ZnCd5B2P2O14 (P1)

This crystal was built from Zn3BPO7 (Cm) by replacing 83.3% of the Zn by Cd in an ordered pattern.

Structure relaxed by r2SCAN in the program VASP. Also run on that structure: the hybrid HSE06 (VASP). Relaxed separately: PBEsol (VASP).

Computing times, on virtual CPUs of a shared Intel Xeon server
Method | k-points | One run
r2SCAN (VASP) | 3×3×6 | 5.9 min on 16 CPUs
PBEsol (VASP) | 3×3×6 | 3.2 min on 6 CPUs
HSE06 (VASP) | 2×2×3 | 8.9 min on 16 CPUs
One run is the wall time to compute the 24-atom cell from scratch, at fixed geometry with those k-points, plus any analysis of its bands, orbitals and charges, which differs between methods.

The formation energy's elemental references include orthorhombic P.

The crystal is triclinic (P1). Its primitive cell in extended XYZ format, in Å:
24
Lattice="5.1312 -6.6954 0.001 5.253 6.7884 0.116 -2.5352 0.0153 4.3978" pbc="T T T"
B 2.844 3.733 1.65
B 2.808 -3.729 1.584
O -0.389 0.143 1.613
O -1.003 0.192 4.071
O 5.573 0.027 1.194
O 6.67 0.155 3.46
O 4.556 -1.199 3.1
O 4.513 1.34 3.024
O 6.655 -3.056 1.304
O 6.749 3.276 1.322
O 1.101 1.289 3.26
O 0.917 -1.223 3.277
O 3.83 3.654 0.671
O 3.805 -3.759 0.608
O 3.243 3.852 2.971
O 3.142 -3.831 2.927
P 0.154 0.105 3.054
P 5.327 0.074 2.721
Zn 2.515 -5.229 4.345
Cd 5.331 5.265 0.241
Cd 2.776 -1.824 4.386
Cd 2.848 1.936 4.456
Cd 5.348 -3.342 3.085
Cd 5.43 3.429 3.14

Its r2SCAN energy of mixing from Zn3BPO7 and Cd3BPO7 in the Cm structure is +11 meV/atom.

Method | Band gap (eV) | Formation energy (eV/atom) | Volume per atom (Å³) | Harmonic-mean electron mass (m_e)
r2SCAN | 2.92 | −2.029 | 12.91 | 0.423
HSE06 | 4.10 | n/a | n/a | n/a
PBEsol | 2.35 | −1.855 | 12.89 | 0.411

In r2SCAN the gap is indirect; the valence edge is mainly O p; the conduction edge is mainly Cd s and O s.